Relaxed structures: Sn3ZnO4

In Sn3ZnO4, a fraction x of the Sn atoms was replaced by Ge. Every composition used one cell of 8 atoms with 3 of these sites, and the atoms and the lattice relaxed.

Sn3ZnO4 (Pm), relaxed in rVV10 (our DFT code):
{"group": "Pm", "cell": {"a": 4.795, "b": 3.413, "c": 9.665, "beta": 102.44}, "sites": [["O", "1a", 0.0881, 0, 0.0899], ["O", "1a", 0.6682, 0, 0.5867], ["O", "1b", 0.0102, 0.5, 0.8375], ["O", "1b", 0.2076, 0.5, 0.3508], ["Sn", "1a", 0.7243, 0, 0.8138], ["Sn", "1a", 0.9374, 0, 0.2827], ["Sn", "1b", 0.3275, 0.5, 0.0329], ["Zn", "1b", 0.5367, 0.5, 0.5058]]}

Sn3ZnO4 (Pm), relaxed in LDA (VASP):
{"group": "Pm", "cell": {"a": 4.615, "b": 3.335, "c": 9.037, "beta": 101.69}, "sites": [["O", "1a", 0.0802, 0, 0.0804], ["O", "1a", 0.6602, 0, 0.5888], ["O", "1b", 0.0243, 0.5, 0.8337], ["O", "1b", 0.197, 0.5, 0.345], ["Sn", "1a", 0.7413, 0, 0.8274], ["Sn", "1a", 0.9166, 0, 0.2819], ["Sn", "1b", 0.349, 0.5, 0.0374], ["Zn", "1b", 0.5314, 0.5, 0.5054]]}

Sn3ZnO4 (Pm), relaxed in r2SCAN+rVV10 (our DFT code):
{"group": "Pm", "cell": {"a": 4.693, "b": 3.341, "c": 9.47, "beta": 103.9}, "sites": [["O", "1a", 0.084, 0, 0.0882], ["O", "1a", 0.674, 0, 0.5908], ["O", "1b", 0.2155, 0.5, 0.3458], ["O", "1b", 0.9933, 0.5, 0.8416], ["Sn", "1a", 0.7087, 0, 0.8157], ["Sn", "1a", 0.9399, 0, 0.2804], ["Sn", "1b", 0.327, 0.5, 0.0351], ["Zn", "1b", 0.5575, 0.5, 0.5025]]}

Sn2GeZnO4 (Pm), relaxed in LDA (VASP):
{"group": "Pm", "cell": {"a": 4.463, "b": 3.244, "c": 8.932, "beta": 99.31}, "sites": [["Ge", "1a", 0.7604, 0, 0.8179], ["O", "1a", 0.0919, 0, 0.0814], ["O", "1a", 0.6659, 0, 0.6029], ["O", "1b", 0.0174, 0.5, 0.8232], ["O", "1b", 0.1832, 0.5, 0.359], ["Sn", "1a", 0.901, 0, 0.2804], ["Sn", "1b", 0.3619, 0.5, 0.0213], ["Zn", "1b", 0.5184, 0.5, 0.514]]}

Sn2GeZnO4 (Pm), relaxed in SCAN+rVV10 (VASP):
{"group": "Pm", "cell": {"a": 4.563, "b": 3.238, "c": 9.295, "beta": 101.15}, "sites": [["Ge", "1a", 0.7351, 0, 0.8068], ["O", "1a", 0.0991, 0, 0.0916], ["O", "1a", 0.6845, 0, 0.6018], ["O", "1b", 0.1918, 0.5, 0.3623], ["O", "1b", 0.9908, 0.5, 0.8303], ["Sn", "1a", 0.9156, 0, 0.2794], ["Sn", "1b", 0.3421, 0.5, 0.0202], ["Zn", "1b", 0.541, 0.5, 0.5076]]}

SnGe2ZnO4 (Pm), relaxed in LDA (VASP):
{"group": "Pm", "cell": {"a": 4.352, "b": 3.158, "c": 8.841, "beta": 99.21}, "sites": [["Ge", "1a", 0.7544, 0, 0.8132], ["Ge", "1a", 0.9117, 0, 0.2777], ["O", "1a", 0.0843, 0, 0.0959], ["O", "1a", 0.6748, 0, 0.5976], ["O", "1b", 0.0256, 0.5, 0.8281], ["O", "1b", 0.1548, 0.5, 0.3556], ["Sn", "1b", 0.3726, 0.5, 0.0323], ["Zn", "1b", 0.5218, 0.5, 0.4997]]}

SnGe2ZnO4 (Pm), relaxed in r2SCAN+rVV10 (our DFT code):
{"group": "Pm", "cell": {"a": 4.452, "b": 3.125, "c": 9.225, "beta": 101.4}, "sites": [["Ge", "1a", 0.7085, 0, 0.7965], ["Ge", "1a", 0.9405, 0, 0.2843], ["O", "1a", 0.0783, 0, 0.1089], ["O", "1a", 0.71, 0, 0.5958], ["O", "1b", 0.1797, 0.5, 0.36], ["O", "1b", 0.9747, 0.5, 0.8387], ["Sn", "1b", 0.3337, 0.5, 0.029], ["Zn", "1b", 0.5748, 0.5, 0.4869]]}

Ge3ZnO4 (Pm), relaxed in LDA (VASP):
{"group": "Pm", "cell": {"a": 4.19, "b": 3.092, "c": 8.701, "beta": 97.93}, "sites": [["Ge", "1a", 0.753, 0, 0.8212], ["Ge", "1a", 0.8952, 0, 0.2705], ["Ge", "1b", 0.358, 0.5, 0.0233], ["O", "1a", 0.1073, 0, 0.0905], ["O", "1a", 0.6821, 0, 0.603], ["O", "1b", 0.0469, 0.5, 0.8344], ["O", "1b", 0.14, 0.5, 0.3569], ["Zn", "1b", 0.5175, 0.5, 0.5002]]}

Ge3ZnO4 (Pm), relaxed in r2SCAN+rVV10 (our DFT code):
{"group": "Pm", "cell": {"a": 4.347, "b": 3.056, "c": 9.09, "beta": 100.98}, "sites": [["Ge", "1a", 0.7014, 0, 0.8023], ["Ge", "1a", 0.9323, 0, 0.2781], ["Ge", "1b", 0.3054, 0.5, 0.023], ["O", "1a", 0.0952, 0, 0.1026], ["O", "1a", 0.7238, 0, 0.6004], ["O", "1b", 0.1756, 0.5, 0.3592], ["O", "1b", 0.986, 0.5, 0.8487], ["Zn", "1b", 0.5803, 0.5, 0.4857]]}
